Orthorhombic NaNiGeO4 from first principles

The starting structure is that of NaAlSiO4 (P213), with Al replaced by Ni, and Si replaced by Ge.

Method
VASP relaxed the atoms and the lattice in PBE+U, with PBE PAW potentials (O, Na_pv, Ni_pv, Ge_d), a 520 eV cutoff, Gaussian smearing of 0.05 eV, U = 6.2 eV on Ni d and 3×3×3 k-points along the computed cell's own vectors. r2SCAN was run once at that geometry, with no U, from the same starting spins. The spins are collinear and spin–orbit coupling is left out, so no moment has an orbital part. An atom's moment is the part within a sphere round it, so the atoms' moments needn't add up to the cell's. In a test, such moments on V to Ni lay typically 0.2 to 0.4 μB from measured ordered moments. In a test, a search of spin orders like the one below ended with antiparallel spins for three in four known antiferromagnets, and with parallel ones for seven in eight ferromagnets.

Computing times, on virtual CPUs of a shared Intel Xeon server
Method | k-points | Work | Runs | Total CPU time
PBE+U (VASP) | 3×3×3 | 1 cell of 28 atoms, relaxed | 56 | 39 h
r2SCAN (VASP) | 3×3×3 | 1 cell of 28 atoms, fixed geometry | 1 | 60 min
A total includes any relaxation, mostly from another method's geometry, and further runs for band edges, spin states, other properties or references, whose cells and meshes can differ.

A machine-learned potential finds that the relaxed structure, once disturbed, distorts and gains about 32 meV per atom or more. The PBE+U formation energy is against the pure elements, each relaxed by the same method but with no U on Ni. It includes the fitted corrections of Wang et al. (2021) that the Materials Project uses: −0.687 eV for each O and −2.541 eV for each Ni. In a test on known compounds, such values lay typically 0.05 eV per atom from measured enthalpies, and over 0.18 in one case of ten. It doesn't show whether the crystal is stable against other compounds.

Results
Net spin moment of the 28-atom cell: PBE+U gives 0.00 μB, r2SCAN gives 0.00 μB
Formation energy: PBE+U gives −1.633 eV/atom
Volume: PBE+U gives 15.04 Å³ per atom

In PBE+U the state given has antiparallel spins that cancel, and a gap at the computed k-points. Its spins started with sizes of 1 μB on Ni. The crystal was first relaxed from a start with parallel spins, and two other patterns of signs were then tried at that geometry. The lower lay 11 meV per atom of Ni below the first state, so it was relaxed in its turn and is the one given. The first had parallel spins, with a net moment of 12.00 μB for this cell. An order that wasn't tried may lie lower. The relaxation kept the symmetry of the atoms and their starting spins. Any distortions of under 0.02 Å were then averaged out. The crystal started in the space group P213 and ended in P212121. That change may belong to this one state at 0 K, and need not be seen in a sample.

Structure
The crystal is orthorhombic (P212121). Its 28-atom cell in JSON:
{"lattice_angstrom": [[7.3272, 0.0, 0.0], [0.0, 7.4484, 0.0], [0.0, 0.0, 7.7178]], "species": ["O", "O", "O", "O", "O", "O", "O", "O", "O", "O", "O", "O", "O", "O", "O", "O", "Na", "Na", "Na", "Na", "Ni", "Ni", "Ni", "Ni", "Ge", "Ge", "Ge", "Ge"], "fractional": [[0.8119, 0.4032, 0.5212], [0.3119, 0.0968, 0.4788], [0.1881, 0.9032, 0.9788], [0.2034, 0.4647, 0.4407], [0.9787, 0.1882, 0.8116], [0.4787, 0.3118, 0.1884], [0.2966, 0.5353, 0.9407], [0.5213, 0.8118, 0.3116], [0.7966, 0.9647, 0.0593], [0.7034, 0.0353, 0.5593], [0.0213, 0.6882, 0.6884], [0.6881, 0.5968, 0.0212], [0.06, 0.2103, 0.1783], [0.44, 0.7897, 0.6783], [0.56, 0.2897, 0.8217], [0.94, 0.7103, 0.3217], [0.2583, 0.295, 0.7079], [0.2417, 0.705, 0.2079], [0.7583, 0.205, 0.2921], [0.7417, 0.795, 0.7921], [0.7361, 0.7627, 0.1952], [0.7639, 0.2373, 0.6952], [0.2361, 0.7373, 0.8048], [0.2639, 0.2627, 0.3048], [0.9891, 0.5615, 0.4956], [0.5109, 0.4385, 0.9956], [0.4891, 0.9385, 0.5044], [0.0109, 0.0615, 0.0044]]}

Spin moments in μB, in the same order of atoms:
PBE+U: 0.14 −0.14 −0.14 −0.12 0.16 −0.16 −0.12 0.16 0.12 0.12 −0.16 0.14 −0.18 −0.18 0.18 0.18 0.00 0.00 0.00 0.00 2.12 2.12 −2.12 −2.12 0.00 0.00 0.00 0.00
r2SCAN: 0.17 −0.17 −0.17 −0.15 0.19 −0.19 −0.15 0.19 0.15 0.15 −0.19 0.17 −0.21 −0.21 0.21 0.21 0.00 0.00 0.00 0.00 1.98 1.98 −1.98 −1.98 0.00 0.00 0.00 0.00